Relaxed structures: Ti3Pt2NiGe3

Films of Ti3Pt2NiGe3 were cut with (010) or (100) faces. Each has the bulk's composition, and bare surfaces. Indices refer to the conventional cell of the ordered crystal (Imm2). On the cubic axes of the simpler crystal in which Ni and Pt aren't told apart, (010) is of the type {110} and (100) is of the type {110}. The in-plane lattice was held at the bulk's, and all atoms relaxed.

The (010) surface of Ti3Pt2NiGe3 (Imm2), 12.3 Å film, relaxed in r2SCAN:
18
Lattice="4.1236 0 0 0 5.8744 0 0 0 23.2309" pbc="T T F"
Ge 2.062 5.782 6.468
Pt 0 1.531 6.588
Ti 2.062 3.089 6.58
Ge 0 3.033 8.544
Ti 0 5.779 8.472
Ni 2.062 4.353 8.556
Ti 2.062 2.951 10.548
Ge 2.062 5.805 10.513
Pt 0 1.455 10.557
Ti 0 0.014 12.683
Ge 0 2.868 12.718
Pt 2.062 4.392 12.674
Ge 2.062 0.096 14.687
Ni 0 1.416 14.675
Ti 2.062 2.842 14.759
Pt 2.062 4.468 16.642
Ti 0 0.152 16.651
Ge 0 2.844 16.762

The (010) surface of Ti3Pt2NiGe3 (Imm2), 12.3 Å film, relaxed in PBEsol:
18
Lattice="4.1032 0 0 0 5.8495 0 0 0 23.2309" pbc="T T F"
Ge 2.052 5.812 6.535
Pt 0 1.524 6.606
Ti 2.052 3.066 6.589
Ti 0 5.742 8.497
Ge 0 3.012 8.562
Ni 2.052 4.332 8.559
Ti 2.052 2.932 10.548
Ge 2.052 5.773 10.519
Pt 0 1.441 10.565
Ti 0 0.007 12.683
Ge 0 2.848 12.712
Pt 2.052 4.366 12.666
Ge 2.052 0.087 14.669
Ni 0 1.407 14.672
Ti 2.052 2.818 14.734
Ti 0 0.141 16.642
Pt 2.052 4.449 16.625
Ge 0 2.887 16.696

The (100) surface of Ti3Pt2NiGe3 (Imm2), 8.2 Å film, relaxed in r2SCAN:
36
Lattice="12.3716 0 0 0 5.8744 0 0 0 19.155" pbc="T T F"
Ge 0 0.099 6.435
Ti 4.226 2.982 6.516
Ti 8.145 2.982 6.516
Ge 4.218 5.757 6.513
Ge 8.153 5.757 6.513
Ti 0 2.827 6.564
Pt 2.072 4.376 6.572
Pt 10.299 4.376 6.572
Ni 6.186 4.389 6.685
Ti 1.984 0.066 8.502
Ti 10.388 0.066 8.502
Pt 4.127 1.509 8.549
Pt 8.245 1.509 8.549
Ni 0 1.513 8.55
Ge 2.004 2.891 8.551
Ge 10.368 2.891 8.551
Ge 6.186 3.026 8.595
Ti 6.186 5.851 8.569
Ge 0 0.089 10.56
Ti 0 2.914 10.586
Pt 2.059 4.447 10.606
Pt 10.312 4.447 10.606
Ni 6.186 4.45 10.605
Ge 4.182 5.828 10.604
Ge 8.19 5.828 10.604
Ti 4.202 3.004 10.653
Ti 8.17 3.004 10.653
Ni 0 1.452 12.47
Ti 1.959 0.045 12.639
Ti 10.412 0.045 12.639
Pt 4.114 1.439 12.583
Pt 8.258 1.439 12.583
Ge 1.967 2.82 12.642
Ge 10.404 2.82 12.642
Ti 6.186 5.764 12.591
Ge 6.186 3.036 12.72

The (100) surface of Ti3Pt2NiGe3 (Imm2), 8.2 Å film, relaxed in PBEsol:
36
Lattice="12.3105 0 0 0 5.8495 0 0 0 19.155" pbc="T T F"
Ge 0 0.084 6.449
Ti 4.203 2.978 6.528
Ti 8.108 2.978 6.528
Ge 4.193 5.714 6.548
Ge 8.118 5.714 6.548
Ti 0 2.824 6.578
Pt 2.055 4.362 6.581
Pt 10.255 4.362 6.581
Ni 6.155 4.368 6.692
Ti 1.973 0.069 8.515
Ti 10.338 0.069 8.515
Pt 4.107 1.503 8.546
Pt 8.204 1.503 8.546
Ni 0 1.507 8.551
Ge 1.994 2.885 8.56
Ge 10.317 2.885 8.56
Ge 6.155 3.016 8.602
Ti 6.155 5.825 8.578
Ge 0 0.092 10.553
Ti 0 2.9 10.577
Ti 4.183 2.994 10.64
Ti 8.128 2.994 10.64
Pt 2.048 4.428 10.609
Ni 6.155 4.432 10.604
Pt 10.262 4.428 10.609
Ge 4.162 5.81 10.595
Ge 8.149 5.81 10.595
Ni 0 1.443 12.463
Ti 1.953 0.053 12.627
Ti 10.358 0.053 12.627
Pt 4.1 1.437 12.574
Pt 8.21 1.437 12.574
Ge 1.963 2.789 12.607
Ge 10.348 2.789 12.607
Ti 6.155 5.749 12.577
Ge 6.155 3.008 12.706
